Relaxed structures: Bi4As2S3

In Bi4As2S3, one S atom in 12 (3-fold site) was replaced by Se, Br or Te. All runs used one cell of 36 atoms, in which the atoms and the lattice relaxed.

Bi4As2S3 (P-3m1), relaxed in HSE06+D3(BJ):
{"group": "P-3m1", "cell": {"a": 4.05, "c": 15.817}, "sites": [["As", "2d", "1/3", "2/3", 0.2138], ["Bi", "2c", 0, 0, 0.3375], ["Bi", "2d", "1/3", "2/3", 0.8867], ["S", "1a", 0, 0, 0], ["S", "2d", "1/3", "2/3", 0.5768]]}

Se substituting for S (3-fold site) in Bi4As2S3 (P-3m1), 1 in 12, relaxed in r2SCAN+D3(BJ):
{"group": "P3m1", "cell": {"a": 8.216, "c": 16.268}, "sites": [["As", "1a", 0, 0, 0.7893], ["As", "1c", "2/3", "1/3", 0.2088], ["As", "3d", 0.1668, 0.3336, 0.21], ["As", "3d", 0.5003, 0.0006, 0.7896], ["Bi", "1a", 0, 0, 0.1121], ["Bi", "1b", "1/3", "2/3", 0.3321], ["Bi", "1b", "1/3", "2/3", 0.668], ["Bi", "1c", "2/3", "1/3", 0.8877], ["Bi", "3d", 0.0007, 0.5003, 0.1118], ["Bi", "3d", 0.1665, 0.333, 0.8875], ["Bi", "3d", 0.3339, 0.167, 0.6673], ["Bi", "3d", 0.3367, 0.1683, 0.332], ["S", "1b", "1/3", "2/3", 0.9993], ["S", "1c", "2/3", "1/3", 0.5834], ["S", "3d", 0.1673, 0.3347, 0.5839], ["S", "3d", 0.3323, 0.1661, 0.9996], ["S", "3d", 0.5004, 0.0008, 0.416], ["Se", "1a", 0, 0, 0.4262]]}

Se substituting for S (3-fold site) in Bi4As2S3 (P-3m1), 1 in 12, relaxed in rVV10:
{"group": "P3m1", "cell": {"a": 8.39, "c": 16.328}, "sites": [["As", "1a", 0, 0, 0.7864], ["As", "1c", "2/3", "1/3", 0.2113], ["As", "3d", 0.1668, 0.3337, 0.2129], ["As", "3d", 0.5003, 0.0006, 0.7867], ["Bi", "1a", 0, 0, 0.1133], ["Bi", "1b", "1/3", "2/3", 0.3378], ["Bi", "1b", "1/3", "2/3", 0.6625], ["Bi", "1c", "2/3", "1/3", 0.8867], ["Bi", "3d", 0.0008, 0.5004, 0.1128], ["Bi", "3d", 0.1664, 0.3329, 0.8864], ["Bi", "3d", 0.3342, 0.1671, 0.662], ["Bi", "3d", 0.3372, 0.1686, 0.3374], ["S", "1b", "1/3", "2/3", 0.9992], ["S", "1c", "2/3", "1/3", 0.577], ["S", "3d", 0.1672, 0.3345, 0.5775], ["S", "3d", 0.3323, 0.1661, 0.9994], ["S", "3d", 0.5003, 0.0007, 0.4225], ["Se", "1a", 0, 0, 0.4327]]}

Se substituting for S (3-fold site) in Bi4As2S3 (P-3m1), 1 in 12, relaxed in HSE06+D3(BJ):
{"group": "P3m1", "cell": {"a": 8.109, "c": 15.865}, "sites": [["As", "1a", 0, 0, 0.7863], ["As", "1c", "2/3", "1/3", 0.2115], ["As", "3d", 0.1668, 0.3337, 0.2129], ["As", "3d", 0.5004, 0.0007, 0.7867], ["Bi", "1a", 0, 0, 0.113], ["Bi", "1b", "1/3", "2/3", 0.3362], ["Bi", "1b", "1/3", "2/3", 0.6645], ["Bi", "1c", "2/3", "1/3", 0.8872], ["Bi", "3d", 0.0007, 0.5003, 0.1124], ["Bi", "3d", 0.1665, 0.333, 0.8868], ["Bi", "3d", 0.334, 0.167, 0.6636], ["Bi", "3d", 0.3367, 0.1683, 0.3356], ["S", "1b", "1/3", "2/3", 0.9991], ["S", "1c", "2/3", "1/3", 0.5777], ["S", "3d", 0.1676, 0.3351, 0.5783], ["S", "3d", 0.3325, 0.1662, 0.9996], ["S", "3d", 0.5004, 0.0008, 0.4216], ["Se", "1a", 0, 0, 0.4317]]}

Br substituting for S (3-fold site) in Bi4As2S3 (P-3m1), 1 in 12, relaxed in r2SCAN+D3(BJ):
{"group": "P3m1", "cell": {"a": 8.283, "c": 16.195}, "sites": [["As", "1a", 0, 0, 0.7904], ["As", "1c", "2/3", "1/3", 0.2117], ["As", "3d", 0.1678, 0.3355, 0.2099], ["As", "3d", 0.5009, 0.0018, 0.7921], ["Bi", "1a", 0, 0, 0.1151], ["Bi", "1b", "1/3", "2/3", 0.3333], ["Bi", "1b", "1/3", "2/3", 0.6712], ["Bi", "1c", "2/3", "1/3", 0.8917], ["Bi", "3d", 0.0081, 0.5041, 0.1076], ["Bi", "3d", 0.1656, 0.3313, 0.8861], ["Bi", "3d", 0.3349, 0.1675, 0.6669], ["Bi", "3d", 0.3519, 0.1759, 0.3242], ["Br", "1a", 0, 0, 0.4295], ["S", "1b", "1/3", "2/3", 0.0041], ["S", "1c", "2/3", "1/3", 0.5845], ["S", "3d", 0.1683, 0.3367, 0.5872], ["S", "3d", 0.3376, 0.1688, 0.0027], ["S", "3d", 0.5027, 0.0055, 0.4129]]}

Br substituting for S (3-fold site) in Bi4As2S3 (P-3m1), 1 in 12, relaxed in rVV10:
{"group": "P3m1", "cell": {"a": 8.463, "c": 16.211}, "sites": [["As", "1a", 0, 0, 0.7873], ["As", "1c", "2/3", "1/3", 0.2143], ["As", "3d", 0.1677, 0.3354, 0.2135], ["As", "3d", 0.5012, 0.0023, 0.7893], ["Bi", "1a", 0, 0, 0.1166], ["Bi", "1b", "1/3", "2/3", 0.3401], ["Bi", "1b", "1/3", "2/3", 0.6659], ["Bi", "1c", "2/3", "1/3", 0.8908], ["Bi", "3d", 0.0084, 0.5042, 0.1086], ["Bi", "3d", 0.1653, 0.3305, 0.8848], ["Bi", "3d", 0.3358, 0.1679, 0.6608], ["Bi", "3d", 0.3524, 0.1762, 0.3293], ["Br", "1a", 0, 0, 0.4336], ["S", "1b", "1/3", "2/3", 0.0042], ["S", "1c", "2/3", "1/3", 0.5772], ["S", "3d", 0.1688, 0.3375, 0.5807], ["S", "3d", 0.3372, 0.1686, 0.0031], ["S", "3d", 0.5026, 0.0053, 0.42]]}

Br substituting for S (3-fold site) in Bi4As2S3 (P-3m1), 1 in 12, relaxed in HSE06+D3(BJ):
{"group": "P3m1", "cell": {"a": 8.176, "c": 15.79}, "sites": [["As", "1a", 0, 0, 0.7875], ["As", "1c", "2/3", "1/3", 0.2126], ["As", "3d", 0.1679, 0.3357, 0.2127], ["As", "3d", 0.5012, 0.0025, 0.7897], ["Bi", "1a", 0, 0, 0.1154], ["Bi", "1b", "1/3", "2/3", 0.3364], ["Bi", "1b", "1/3", "2/3", 0.6683], ["Bi", "1c", "2/3", "1/3", 0.8911], ["Bi", "3d", 0.0084, 0.5042, 0.1083], ["Bi", "3d", 0.1653, 0.3307, 0.8856], ["Bi", "3d", 0.3356, 0.1678, 0.6639], ["Bi", "3d", 0.352, 0.176, 0.3276], ["Br", "1a", 0, 0, 0.4328], ["S", "1b", "1/3", "2/3", 0.0028], ["S", "1c", "2/3", "1/3", 0.5794], ["S", "3d", 0.1689, 0.3379, 0.5823], ["S", "3d", 0.3357, 0.1679, 0.0029], ["S", "3d", 0.5027, 0.0053, 0.4184]]}

Te substituting for S (3-fold site) in Bi4As2S3 (P-3m1), 1 in 12, relaxed in r2SCAN+D3(BJ):
{"group": "P3m1", "cell": {"a": 8.234, "c": 16.416}, "sites": [["As", "1a", 0, 0, 0.7908], ["As", "1c", "2/3", "1/3", 0.2045], ["As", "3d", 0.167, 0.3341, 0.2074], ["As", "3d", 0.5008, 0.0016, 0.7914], ["Bi", "1a", 0, 0, 0.1107], ["Bi", "1b", "1/3", "2/3", 0.3283], ["Bi", "1b", "1/3", "2/3", 0.6723], ["Bi", "1c", "2/3", "1/3", 0.8888], ["Bi", "3d", 0.0015, 0.5007, 0.1101], ["Bi", "3d", 0.1662, 0.3324, 0.8883], ["Bi", "3d", 0.3351, 0.1676, 0.6707], ["Bi", "3d", 0.3408, 0.1704, 0.3279], ["S", "1b", "1/3", "2/3", 0.9982], ["S", "1c", "2/3", "1/3", 0.5869], ["S", "3d", 0.1685, 0.337, 0.5883], ["S", "3d", 0.3307, 0.1653, 0.9987], ["S", "3d", 0.5009, 0.0017, 0.4115], ["Te", "1a", 0, 0, 0.4365]]}

Te substituting for S (3-fold site) in Bi4As2S3 (P-3m1), 1 in 12, relaxed in rVV10:
{"group": "P3m1", "cell": {"a": 8.407, "c": 16.474}, "sites": [["As", "1a", 0, 0, 0.7877], ["As", "1c", "2/3", "1/3", 0.2065], ["As", "3d", 0.1671, 0.3342, 0.2104], ["As", "3d", 0.5008, 0.0016, 0.7884], ["Bi", "1a", 0, 0, 0.1121], ["Bi", "1b", "1/3", "2/3", 0.3345], ["Bi", "1b", "1/3", "2/3", 0.6668], ["Bi", "1c", "2/3", "1/3", 0.8878], ["Bi", "3d", 0.0019, 0.5009, 0.1111], ["Bi", "3d", 0.166, 0.332, 0.8873], ["Bi", "3d", 0.336, 0.168, 0.6655], ["Bi", "3d", 0.3421, 0.1711, 0.3333], ["S", "1b", "1/3", "2/3", 0.998], ["S", "1c", "2/3", "1/3", 0.5803], ["S", "3d", 0.1684, 0.3368, 0.5819], ["S", "3d", 0.3304, 0.1652, 0.9985], ["S", "3d", 0.5008, 0.0015, 0.4184], ["Te", "1a", 0, 0, 0.4419]]}

Te substituting for S (3-fold site) in Bi4As2S3 (P-3m1), 1 in 12, relaxed in HSE06+D3(BJ):
{"group": "P3m1", "cell": {"a": 8.125, "c": 15.981}, "sites": [["As", "1a", 0, 0, 0.7872], ["As", "1c", "2/3", "1/3", 0.207], ["As", "3d", 0.1672, 0.3343, 0.2108], ["As", "3d", 0.5009, 0.0019, 0.7883], ["Bi", "1a", 0, 0, 0.1122], ["Bi", "1b", "1/3", "2/3", 0.3336], ["Bi", "1b", "1/3", "2/3", 0.6686], ["Bi", "1c", "2/3", "1/3", 0.8883], ["Bi", "3d", 0.0015, 0.5008, 0.1108], ["Bi", "3d", 0.1661, 0.3322, 0.8875], ["Bi", "3d", 0.3355, 0.1677, 0.6664], ["Bi", "3d", 0.3412, 0.1706, 0.3319], ["S", "1b", "1/3", "2/3", 0.9976], ["S", "1c", "2/3", "1/3", 0.5802], ["S", "3d", 0.1691, 0.3382, 0.5821], ["S", "3d", 0.3306, 0.1653, 0.9987], ["S", "3d", 0.5011, 0.0021, 0.4181], ["Te", "1a", 0, 0, 0.4418]]}
